Magnetic moments of Sr3CoTaO7 (Aea2)

The starting structure is Materials Project mp-1298696.

Method
VASP relaxed the atoms and the lattice in PBE+U, with PBE PAW potentials (O, Co, Sr_sv, Ta_pv), a 520 eV cutoff, Gaussian smearing of 0.05 eV, U = 3.32 eV on Co d and 4×4×4 k-points along the computed cell's own vectors. r2SCAN was run once at that geometry, with no U, from the same starting spins. The spins are collinear and spin–orbit coupling is left out, so no moment has an orbital part. An atom's moment is the part within a sphere round it, so the atoms' moments needn't add up to the cell's. In a test, such moments on V to Ni lay typically 0.2 to 0.4 μB from measured ordered moments. In a test, a search of spin orders like the one below ended with antiparallel spins for three in four known antiferromagnets, and with parallel ones for seven in eight ferromagnets.

Computing times, on virtual CPUs of a shared Intel Xeon server
Method | k-points | Work | Runs | Total CPU time
PBE+U (VASP) | 4×4×4 | 1 cell of 24 atoms, relaxed | 22 | 13 h
r2SCAN (VASP) | 4×4×4 | 1 cell of 24 atoms, fixed geometry | 1 | 91 min
A total includes any relaxation, mostly from another method's geometry, and further runs for band edges, spin states, other properties or references, whose cells and meshes can differ.

A machine-learned potential finds that the relaxed structure, once disturbed, distorts and gains about 6 meV per atom or more. The PBE+U formation energy is against the pure elements, each relaxed by the same method but with no U on Co. It includes the fitted corrections of Wang et al. (2021) that the Materials Project uses: −0.687 eV for each O and −1.638 eV for each Co. In a test on known compounds, such values lay typically 0.05 eV per atom from measured enthalpies, and over 0.18 in one case of ten. It doesn't show whether the crystal is stable against other compounds.

Results
Property | Method and value
Net spin moment of the 24-atom cell | PBE+U gives 0.00 μB, r2SCAN gives 0.00 μB
Formation energy | PBE+U gives −2.947 eV/atom
Volume | PBE+U gives 14.04 Å³ per atom

In PBE+U the state given has antiparallel spins that cancel, and a gap at the computed k-points. Its spins started with sizes of 4 μB on Co. The crystal was first relaxed from a start with parallel spins, and one other pattern of signs was then tried at that geometry. That lay 208 meV per atom of Co below the first state, so it was relaxed in its turn and is the one given. The first had parallel spins, with a net moment of 7.38 μB for this cell. An order that wasn't tried may lie lower. The same was done from low starting moments on Co, which ended 34 meV per atom higher, with no moment on Co. The relaxation kept the symmetry of the atoms and their starting spins. Any distortions of under 0.02 Å were then averaged out. The crystal started in the space group C2 and ended in Aea2. That change may belong to this one state at 0 K, and need not be seen in a sample.

Structure
The crystal is orthorhombic (Aea2). Its 24-atom cell in JSON:
{"lattice_angstrom": [[5.5878, 0.0, 0.0025], [-0.0025, 0.0, 5.5877], [2.7939, -10.7939, 0.0013]], "species": ["O", "O", "O", "O", "O", "O", "O", "O", "O", "O", "O", "O", "O", "O", "Co", "Co", "Sr", "Sr", "Sr", "Sr", "Sr", "Sr", "Ta", "Ta"], "fractional": [[0.1987, 0.0, 0.6026], [0.6987, 0.5, 0.6026], [0.3049, 0.5, 0.3902], [0.8049, 0.0, 0.3902], [0.4904, 0.5, 0.0193], [0.9904, 0.0, 0.0193], [0.8609, 0.764, 0.8062], [0.3329, 0.236, 0.8062], [0.3609, 0.736, 0.8062], [0.8329, 0.264, 0.8062], [0.6467, 0.7495, 0.2073], [0.1459, 0.2505, 0.2073], [0.1467, 0.7505, 0.2073], [0.6459, 0.2495, 0.2073], [0.1068, 0.0, 0.7864], [0.6068, 0.5, 0.7864], [0.0195, 0.5, 0.961], [0.5195, 0.0, 0.961], [0.3078, 0.0, 0.3844], [0.8078, 0.5, 0.3844], [0.1833, 0.5, 0.6334], [0.6833, 0.0, 0.6334], [0.4016, 0.5, 0.1968], [0.9016, 0.0, 0.1968]]}

Spin moments in μB, in the same order of atoms:
PBE+U: 0.14 −0.14 0.00 0.00 −0.02 0.02 0.11 0.11 −0.11 −0.11 0.00 0.00 0.00 0.00 2.94 −2.94 0.00 0.00 0.01 −0.01 0.00 0.00 0.00 0.00
r2SCAN: 0.15 −0.15 0.00 0.00 −0.02 0.02 0.13 0.13 −0.13 −0.13 0.00 0.00 0.00 0.00 2.88 −2.88 0.00 0.00 0.01 −0.01 0.00 0.00 0.00 0.00